Crystal record: PbLaV2O5 (P4/mmm)

This crystal was derived from BaNdV2O5 (Pmmm; itself made from BaNdCo2O5 by substitution) by replacing Ba by Pb, then replacing Nd by La.

Method
VASP relaxed the cell in PBEsol, with PBE PAW potentials (O, V_sv, La, Pb_d), a 520 eV cutoff, Gaussian smearing of 0.1 eV. That geometry also served for SCAN (VASP). A copy was also relaxed with the machine-learned potential CHGNet 0.3.0.

Computing times, on virtual CPUs of a shared AMD EPYC server
Method | k-points | One run
PBEsol (VASP) | 9×9×5 | 70 s on 16 CPUs
SCAN (VASP) | 9×9×5 | 28 min on 4 CPUs
CHGNet 0.3.0 | n/a | under 1 s on 1 CPU
One run is the wall time to compute the 9-atom cell from scratch, at fixed geometry with those k-points, plus any analysis of its bands, orbitals and charges, which differs between methods.

A machine-learned potential finds that this structure, once disturbed, distorts and gains at least 22 meV per atom. PBEsol often misses the gap of magnetic compounds like this one. The density of states is a broadened average over interpolated bands, and can be 20% or more from the value at the Fermi level itself. The spins were started parallel, and another order may lie lower.

Structure
{"space_group": "P4/mmm (No. 123)", "abc_angstrom": [3.854, 3.854, 7.546], "angles": [90, 90, 90], "sites": [["O", "4i", 0, 0.5, 0.2201], ["O", "1b", 0, 0, 0.5], ["V", "2g", 0, 0, 0.2328], ["Pb", "1d", 0.5, 0.5, 0.5], ["La", "1c", 0.5, 0.5, 0]]}

Properties
Property | PBEsol | CHGNet 0.3.0 | SCAN
Formation energy (eV/atom) | −2.277 | n/a | n/a
Spin moment per atom (μB) | 0.27 | n/a | 0.36
Volume per atom (Å³) | 12.46 | 14.12 | n/a
Density of states at E_F (states/eV per atom) | 0.57 | n/a | 0.51

It has no band gap in PBEsol, and the states at the Fermi level are mainly V d.

Stability
At 0 K, CHGNet 0.3.0 finds it unstable, with imaginary vibration at the zone centre (down to 75i cm⁻¹).